Relaxed structures: Hf3SnO8

The Hf and Sn atoms of Hf3SnO8 were arranged in different patterns on the sites that they share. All patterns used one cell of 24 atoms with 8 of these sites, and the atoms and the lattice relaxed.

Hf3SnO8 (I212121), relaxed in r2SCAN (VASP):
{"group": "I2_12_12_1", "cell": {"a": 5.615, "b": 10.523, "c": 11.23}, "sites": [["Hf", "4a", 0.2498, 0, 0.75], ["Hf", "4b", 0.25, 0.4985, 0.5], ["Hf", "4c", 0, 0.25, 0.3742], ["O", "4b", 0.25, 0.2979, 0], ["O", "4b", 0.25, 0.2983, 0.5], ["O", "8d", 0.0014, 0.4504, 0.8755], ["O", "8d", 0.0015, 0.049, 0.3744], ["O", "8d", 0.2481, 0.2024, 0.7493], ["Sn", "4c", 0, 0.25, 0.8758]]}

Hf3SnO8 (I212121), relaxed in PBEsol (VASP):
{"group": "I2_12_12_1", "cell": {"a": 5.605, "b": 10.549, "c": 11.212}, "sites": [["Hf", "4a", 0.2499, 0, 0.25], ["Hf", "4b", 0.25, 0.4977, 0.5], ["Hf", "4c", 0, 0.25, 0.3743], ["O", "4b", 0.25, 0.2983, 0.5], ["O", "4b", 0.25, 0.2997, 0], ["O", "8d", 0.001, 0.4505, 0.8757], ["O", "8d", 0.0011, 0.0497, 0.3741], ["O", "8d", 0.2483, 0.2016, 0.749], ["Sn", "4c", 0, 0.25, 0.8758]]}

Hf3SnO8 (P-1), relaxed in r2SCAN (VASP):
{"group": "P-1", "cell": {"a": 5.623, "b": 8.182, "c": 8.183, "alpha": 86.82, "beta": 70.04, "gamma": 69.92}, "sites": [["Hf", "2i", 0.2494, 0.9375, 0.3134], ["Hf", "2i", 0.251, 0.313, 0.4365], ["Hf", "2i", 0.2511, 0.8134, 0.9375], ["O", "2i", 0.0456, 0.5159, 0.6398], ["O", "2i", 0.0478, 0.6407, 0.0136], ["O", "2i", 0.0495, 0.0124, 0.1399], ["O", "2i", 0.0497, 0.1387, 0.5151], ["O", "2i", 0.4499, 0.2376, 0.613], ["O", "2i", 0.4504, 0.6103, 0.7347], ["O", "2i", 0.4539, 0.1105, 0.2371], ["O", "2i", 0.4552, 0.735, 0.1078], ["Sn", "2i", 0.2479, 0.4381, 0.8139]]}

Hf3SnO8 (P-1), relaxed in PBEsol (VASP):
{"group": "P-1", "cell": {"a": 5.615, "b": 8.18, "c": 8.182, "alpha": 86.7, "beta": 70.1, "gamma": 69.94}, "sites": [["Hf", "2i", 0.2487, 0.9377, 0.3137], ["Hf", "2i", 0.2511, 0.3127, 0.4362], ["Hf", "2i", 0.2514, 0.8141, 0.9374], ["O", "2i", 0.0466, 0.5153, 0.6385], ["O", "2i", 0.0487, 0.6408, 0.0129], ["O", "2i", 0.049, 0.0117, 0.1401], ["O", "2i", 0.0503, 0.1383, 0.5148], ["O", "2i", 0.4503, 0.2375, 0.6128], ["O", "2i", 0.4504, 0.6114, 0.7356], ["O", "2i", 0.453, 0.1108, 0.2373], ["O", "2i", 0.4542, 0.7365, 0.1083], ["Sn", "2i", 0.248, 0.438, 0.8139]]}
